Computed properties of AuAlO2 (R3m)

AuAlO2 was derived from CuAlO2 (R3m; itself made from ZnO by substitution) by replacing Cu by Au.

VASP relaxed the cell in PBEsol, with PBE PAW potentials (O, Al, Au), a 520 eV cutoff, Gaussian smearing of 0.1 eV. A copy was also relaxed with the machine-learned potential MACE-MPA-0 and vdW-DF2 (VASP).

Computing times, on virtual CPUs of a shared Intel Xeon server
Method | k-points | One run
PBEsol (VASP) | 12×12×12 | not given
vdW-DF2 (VASP) | 12×12×12 | not given
HSE06 (our DFT code) | 7×7×7 | 2.3 min on 2 CPUs
RPA@r2SCAN (VASP) | n/a | not given
MACE-MPA-0 | n/a | under 1 s on 1 CPU
One run is the wall time to compute the 4-atom cell from scratch, at fixed geometry with those k-points, plus any analysis of its bands, orbitals and charges, which differs between methods. The RPA's time for a cell covers about twenty starts of its program, on the primitive cell and several k-meshes, which count as one run.

The cell's proportions changed by 28% as it relaxed. A machine-learned potential finds that this structure, once disturbed, distorts and gains at least 545 meV per atom. Optical values are for the mean permittivity over polarisations, from direct transitions, broadened by 0.1 eV or more, and lack excitons, local fields and phonons. They have a k-mesh of their own (24×24×24), which can leave them a few per cent off. Free electrons have Gaussian fillings of 0.2 eV here, and an assumed damping of 0.1 eV. In tests on known metals, the reflectance of orange or red light was typically 5 points off, but up to 30 in coloured ones such as copper and gold. In tests on known crystals, the index and extinction at 193 nm were typically 0.1 off, and at times 0.6. vdW-DF2 is the second nonlocal van der Waals functional, made for molecules. The density of states is a broadened average over interpolated bands, and can be 20% or more from the value at the Fermi level itself.

data_AuAlO2
_symmetry_space_group_name_H-M 'R3m'
_symmetry_Int_Tables_number 160
_cell_length_a 3
_cell_length_b 3
_cell_length_c 19.252
_cell_angle_alpha 90
_cell_angle_beta 90
_cell_angle_gamma 120
loop_
_atom_site_label
_atom_site_fract_x
_atom_site_fract_y
_atom_site_fract_z
O1 0 0 0.4064
O2 0 0 0.8584
Al1 0 0 0.4943
Au1 0 0 0.9909

At 0 K, MACE-MPA-0 finds it unstable, with imaginary vibration at the zone centre (down to 29i cm⁻¹). The RPA's numerical error is about 5 meV per atom in a crystal with a clear gap and 15 in one without, or at times three times that, so it doesn't resolve smaller differences. In RPA@r2SCAN (VASP), at the PBEsol geometry and so with some strain energy, this crystal's formation energy from the elements is −1.465 eV/atom.

Property | Method and value
Formation energy (eV/atom) | PBEsol gives −1.358, MACE-MPA-0 gives −1.538, vdW-DF2 gives −1.733
Volume per atom (Å³) | PBEsol gives 12.50, MACE-MPA-0 gives 13.59, vdW-DF2 gives 14.48
Reflectance at 589 nm (%) | PBEsol gives 19.2
Refractive index at 589 nm | PBEsol gives 2.17
Extinction coefficient at 193 nm | PBEsol gives 0.97
Density of states at E_F (states/eV per atom) | PBEsol gives 0.75, vdW-DF2 gives 0.86

It has no band gap in PBEsol, and the states at the Fermi level are mainly O p and Au d.